Relaxed structures: Rh2Cu

Biaxial strain was applied to Rh2Cu in the (100) plane. Positive strain is tensile. The atoms and the rest of the lattice relaxed, so that the only stress is the imposed one.

Rh2Cu (I4/mcm), +0.5% biaxial strain in the (100) plane, spin-polarized, relaxed in PBE (VASP):
{"group": "Ibam", "cell": {"a": 5.979, "b": 6.06, "c": 4.605}, "sites": [["Cu", "4a", 0, 0, 0.25], ["Rh", "8j", 0.1475, 0.3503, 0.5]]}

Rh2Cu (I4/mcm), +1% biaxial strain in the (100) plane, spin-polarized, relaxed in PBE (VASP):
{"group": "Ibam", "cell": {"a": 5.925, "b": 6.09, "c": 4.628}, "sites": [["Cu", "4a", 0, 0, 0.25], ["Rh", "8j", 0.1464, 0.3489, 0.5]]}

Rh2Cu (I4/mcm), +1.5% biaxial strain in the (100) plane, spin-polarized, relaxed in PBE (VASP):
{"group": "Ibam", "cell": {"a": 5.868, "b": 6.121, "c": 4.651}, "sites": [["Cu", "4a", 0, 0, 0.25], ["Rh", "8j", 0.1452, 0.3473, 0.5]]}

Rh2Cu (I4/mcm), +1.5% biaxial strain in the (100) plane, other dimensions held, spin-polarized, relaxed in PBE (VASP):
{"group": "Ibam", "cell": {"a": 6.03, "b": 6.121, "c": 4.651}, "sites": [["Cu", "4a", 0, 0, 0.25], ["Rh", "8j", 0.1468, 0.3506, 0.5]]}
